Crystal record: LuCo4P4 (P42/nmc)

The starting structure is that of YCo4B4 (P42/nmc), with Y replaced by Lu, and B replaced by P.

VASP relaxed the atoms and the lattice in PBE, with PBE PAW potentials (P, Co, Lu_3), a 520 eV cutoff, Gaussian smearing of 0.1 eV and 5×5×4 k-points along the computed cell's own vectors. The spins are collinear and spin–orbit coupling is left out, so no moment has an orbital part. An atom's moment is the part within a sphere round it, so the atoms' moments needn't add up to the cell's.

Computing times, on virtual CPUs of a shared Intel Xeon server
Method | k-points | Work | Runs | Total CPU time
PBE (VASP) | 5×5×4 | 1 cell of 18 atoms, relaxed | 5 | 67 min
A total includes any relaxation, mostly from another method's geometry, and further runs for band edges, spin states, other properties or references, whose cells and meshes can differ.

A machine-learned potential finds that the relaxed structure, once disturbed, distorts and gains about 41 meV per atom or more. The PBE formation energy is against the pure elements, each relaxed by the same method, and has no fitted corrections. In a test on known compounds, such values lay typically 0.05 eV per atom from measured enthalpies, and over 0.18 in one case of ten. It doesn't show whether the crystal is stable against other compounds.

Property | Method and value
Net spin moment of the 18-atom cell | PBE gives 0.00 μB
Formation energy | PBE gives −0.612 eV/atom
Volume | PBE gives 12.84 Å³ per atom

In PBE the state given has no atom with a moment of 0.1 μB or more, and no gap or one of under 0.1 eV. Its spins started with sizes of 2.5 μB on Co. The crystal was first relaxed from a start with parallel spins, and two other patterns of signs were then tried at that geometry. Both ended with much the same moments as the first. An order that wasn't tried may lie lower. The relaxation kept the symmetry of the atoms and their starting spins. Any distortions of under 0.02 Å were then averaged out.

The crystal is tetragonal (P42/nmc). Its 18-atom cell in POSCAR format:
LuCo4P4
1.0
5.6606 0 0
0 5.6606 0
0 0 7.2121
P Co Lu
8 8 2
Direct
0.781 0.5 0.1844
0.219 0.5 0.1844
0 0.281 0.6844
0 0.719 0.6844
0.719 0 0.3156
0.281 0 0.3156
0.5 0.219 0.8156
0.5 0.781 0.8156
0.2238 0.5 0.8818
0.7762 0.5 0.8818
0 0.7238 0.3818
0 0.2762 0.3818
0.2762 0 0.6182
0.7238 0 0.6182
0.5 0.7762 0.1182
0.5 0.2238 0.1182
0 0 0
0.5 0.5 0.5

Spin moments in μB, in the same order of atoms:
PBE: 0.00 0.00 0.00 0.00 0.00 0.00 0.00 0.00 0.00 0.00 0.00 0.00 0.00 0.00 0.00 0.00 0.00 0.00